Trigonal Hg3BeSe2Te2 from first principles

This crystal was built from Hg3ZnSe2Te2 (R3m; itself made from Hg2SeTe by substitution) by replacing Zn by Be.

Method
We optimised the atoms and lattice with plane-wave r2SCAN, keeping the symmetry. For comparison we relaxed it with PBEsol, the machine-learned potential PET-MAD-S 1.6 and the hybrid HSE06.

Computing times, on virtual CPUs of a shared AMD EPYC server
Method | k-points | One run
r2SCAN | 10×10×10 | 2.4 min on 2 CPUs
PBEsol | 10×10×10 | 2.9 min on 1 CPU
HSE06 | 10×10×10 | 2.1 min on 16 CPUs
HSE12 | 10×10×10 | 2.1 min on 16 CPUs
PET-MAD-S 1.6 | n/a | under 1 s on 1 CPU
One run is the wall time to compute the 8-atom cell from scratch, at fixed geometry with those k-points, plus any analysis of its bands, orbitals and charges, which differs between methods.

A machine-learned potential finds that this structure, once disturbed, distorts and gains at least 57 meV per atom. HSE06 tends to make a metal's bands too wide and its moments too large, so a GGA is often nearer to measurement. The density of states is a broadened average over interpolated bands, and can be 20% or more from the value at the Fermi level itself.

Properties
Property | r2SCAN | PBEsol | PET-MAD-S 1.6 | HSE06
Formation energy (eV/atom) | −0.209 | −0.149 | −0.230 | −0.262
Volume per atom (Å³) | 29.36 | 28.58 | 29.43 | 29.24
Density of states at E_F (states/eV per atom) | 0.04 | 0.04 | n/a | n/a
Highest phonon at Γ (cm⁻¹) | 476 | 467 | 492 | n/a

It has no band gap in r2SCAN, and the states at the Fermi level are mainly Te p.

Stability
At 0 K, r2SCAN finds no imaginary vibration at the zone centre, though PET-MAD-S 1.6 finds almost no stiffness against one strain.

Structure
The crystal is trigonal (R3m). Its primitive cell in POSCAR format:
Hg3BeSe2Te2
1.0
2.1667 3.7528 0
-2.1667 3.7528 0
0 -2.5019 14.4427
Be Se Te Hg
1 2 2 3
Direct
0.7487 0.7487 0.2462
0.0692 0.0692 0.2077
0.5592 0.5592 0.6776
0.313 0.313 0.939
0.8042 0.8042 0.4125
0.0083 0.0083 0.0248
0.2485 0.2485 0.7455
0.4989 0.4989 0.4966